Relaxed structures: Fe3Se4

A uniaxial stress strained Fe3Se4 along [100]. Positive strain is tensile. The atoms and the rest of the lattice relaxed, so that the only stress is the imposed one.

Fe3Se4 (C2/m), spin-polarized, relaxed in PBEsol (VASP):
{"group": "C2/m", "cell": {"a": 11.784, "b": 3.432, "c": 5.92, "beta": 117.0}, "sites": [["Fe", "2a", 0, 0, 0], ["Fe", "4i", 0.2365, 0.5, 0.6926], ["Se", "4i", 0.1077, 0, 0.4458], ["Se", "4i", 0.1372, 0.5, 0.9807]]}

Fe3Se4 (C2/m), -1% uniaxial strain along [100], spin-polarized, relaxed in PBEsol (VASP):
{"group": "C2/m", "cell": {"a": 11.665, "b": 3.449, "c": 5.912, "beta": 117.1}, "sites": [["Fe", "2a", 0, 0, 0], ["Fe", "4i", 0.2356, 0.5, 0.6932], ["Se", "4i", 0.1077, 0, 0.4464], ["Se", "4i", 0.1373, 0.5, 0.9815]]}

Fe3Se4 (C2/m), -2% uniaxial strain along [100], spin-polarized, relaxed in PBEsol (VASP):
{"group": "C2/m", "cell": {"a": 11.547, "b": 3.467, "c": 5.906, "beta": 117.27}, "sites": [["Fe", "2a", 0, 0, 0], ["Fe", "4i", 0.2351, 0.5, 0.6945], ["Se", "4i", 0.1078, 0, 0.4476], ["Se", "4i", 0.1373, 0.5, 0.9819]]}

Fe3Se4 (C2/m), -3% uniaxial strain along [100], spin-polarized, relaxed in PBEsol (VASP):
{"group": "C2/m", "cell": {"a": 11.434, "b": 3.5, "c": 5.941, "beta": 118.5}, "sites": [["Fe", "2a", 0, 0, 0], ["Fe", "4i", 0.2392, 0.5, 0.706], ["Se", "4i", 0.1107, 0, 0.4529], ["Se", "4i", 0.1369, 0.5, 0.9807]]}

Fe3Se4 (C2/m), -3% uniaxial strain along [100], other dimensions held, spin-polarized, relaxed in PBEsol (VASP):
{"group": "C2/m", "cell": {"a": 11.43, "b": 3.432, "c": 5.884, "beta": 116.3}, "sites": [["Fe", "2a", 0, 0, 0], ["Fe", "4i", 0.2337, 0.5, 0.693], ["Se", "4i", 0.1063, 0, 0.4464], ["Se", "4i", 0.1379, 0.5, 0.9825]]}
